GePBr (P63mc)

This crystal was built from GeAsCl (P63mc; itself made from SnS2 by substitution) by replacing Cl by Br, then replacing As by P.

VASP relaxed the cell in r2SCAN+D3(BJ), with PBE PAW potentials (P, Ge_d, Br), a 500 eV cutoff, Gaussian smearing of 0.1 eV. That geometry also served for the hybrid B3PW91 (PySCF). A copy was also relaxed with rev-vdW-DF2 (VASP).

Computing times, on virtual CPUs of a shared Intel Xeon server
Method | k-points | One run
r2SCAN+D3(BJ) (VASP) | 12×12×4 | not given
r2SCAN+D3(BJ) (GPAW) | 12×12×4 | 2.8 min on 2 CPUs
rev-vdW-DF2 (VASP) | 12×12×4 | not given
r2SCAN+D3(BJ) (VASP, second run) | 12×12×4 | not given
B3PW91 (PySCF) | 7×7×2 | not given
One run is the wall time to compute the 6-atom cell from scratch, at fixed geometry with those k-points, plus any analysis of its bands, orbitals and charges, which differs between methods.

A machine-learned potential finds that this structure, once disturbed, distorts and gains at least 167 meV per atom. The B3PW91 k-mesh misses a band edge, which was reached by a step of 0.14 eV along the r2SCAN+D3(BJ) bands. The formation energy's elemental references include the Br2 molecule and orthorhombic P.

The crystal is hexagonal (P63mc). Its primitive cell in POSCAR format:
GePBr
1.0
3.6146 0 0
-1.8073 3.1304 0
0 0 12.2976
Br Ge P
2 2 2
Direct
0.6667 0.3333 0.7602
0.3333 0.6667 0.2602
0.3333 0.6667 0.6005
0.6667 0.3333 0.1005
0 0 0.0144
0 0 0.5144

Property | Method and value
Band gap (eV) | r2SCAN+D3(BJ) gives 0.44, B3PW91 gives 1.26, rev-vdW-DF2 gives 0.00
Formation energy (eV/atom) | r2SCAN+D3(BJ) gives −0.119, rev-vdW-DF2 gives −0.141
Volume per atom (Å³) | r2SCAN+D3(BJ) gives 23.19, rev-vdW-DF2 gives 23.18
Harmonic-mean electron mass (m_e) | r2SCAN+D3(BJ) gives 0.322
Harmonic-mean hole mass (m_e) | r2SCAN+D3(BJ) gives 0.75

In r2SCAN+D3(BJ) the gap is indirect; the valence edge is mainly Br p and P p.